TaNi2Si2 (I4/mmm)

TaNi2Si2 was derived from HfNi2Si2 (I4/mmm) by replacing Hf by Ta.

We optimised the atoms and lattice with plane-wave r2SCAN in our DFT code, keeping the symmetry. For comparison we relaxed it with the hybrid HSE06 (our DFT code).

Computing times, on virtual CPUs of a shared AMD EPYC server
Method | k-points | One run
r2SCAN (our DFT code) | 11×11×11 | 89 s on 1 CPU
r2SCAN+rVV10 (our DFT code) | 11×11×11 | 62 s on 1 CPU
MS-PBEl (VASP) | 11×11×11 | not given
HSE06 (our DFT code) | 9×9×9 | 2.5 min on 4 CPUs
RPA@r2SCAN (VASP) | n/a | not given
One run is the wall time to compute the 5-atom cell from scratch, at fixed geometry with those k-points, plus any analysis of its bands, orbitals and charges, which differs between methods. The RPA's time for a cell covers about twenty starts of its program, on the primitive cell and several k-meshes, which count as one run.

The properties listed below are for a state with no moment on Ni. The plasma energy is the unscreened one, from the bands' slopes on the Fermi surface, which was sampled on a fine grid of its own, and not on the k-mesh. It is not the plasmon's energy, which is shifted by transitions between bands. Among metals that have been measured, Drude fits to optical data mostly come within 10% of such values for simple and noble metals. They are up to about 40% lower for transition metals and their compounds, and lower still for strongly correlated ones. The mean over directions is a root mean square. Spin-orbit coupling can matter with Ta: in tests on metals with 5d elements, it lowered the plasma energy by 5% typically and 17% at most. The resistivity is only the part that phonons cause in a perfect, ordered crystal, by the Boltzmann equation with harmonic phonons and no thermal expansion. In tests, half of 74 compounds measured 1.1 to 2 times r2SCAN's value, or 1.2 to 2.1 times PBEsol's, in part from their defects. A quarter measured more, carbides often several times as much, and a few about a third less than was computed. Spin-orbit coupling is left out, and can matter with Ta: in tests with Ta, W, Re, Ir and Pt, leaving it out put the resistivity 4 to 36% low. The mean over directions is the inverse of the mean conductivity, and is near a polycrystal's value. HSE06 tends to make a metal's bands too wide and its moments too large, so a GGA is often nearer to measurement.

The crystal is tetragonal (I4/mmm). Its primitive cell in JSON:
{"lattice_angstrom": [[0.0, -3.5736, 0.0], [-3.5736, 0.0, 0.0], [1.7868, -1.7868, -4.9523]], "species": ["Si", "Si", "Ni", "Ni", "Ta"], "fractional": [[0.3844, 0.6156, 0.2311], [0.6156, 0.3844, 0.7689], [0.75, 0.75, 0.5], [0.25, 0.25, 0.5], [0.0, 0.0, 0.0]]}

At 0 K, r2SCAN finds no imaginary vibration in a supercell of 135 atoms. The RPA's numerical error is about 5 meV per atom in a crystal with a clear gap and 15 in one without, or at times three times that, so it doesn't resolve smaller differences. Its formation energies count from magnetic elements whose own energies can be 0.1 to 0.2 eV per atom off. In RPA@r2SCAN (VASP), at the r2SCAN geometry, this crystal's formation energy from the elements is −0.415 eV/atom.

Property | r2SCAN | HSE06
Formation energy (eV/atom) | −0.515 | −0.573
Volume per atom (Å³) | 12.65 | 12.60
Resistivity from phonons at 300 K (mean over directions), in μΩ cm | 25.5 | n/a
Drude plasma energy (mean over directions), in eV | 4.06 | n/a

It has no band gap in r2SCAN, and the states at the Fermi level are mainly Ni d and Ta d. It has none in HSE06 either. Local-orbital BLYP in the program SIESTA disagrees on the formation energy, giving −0.298 eV/atom.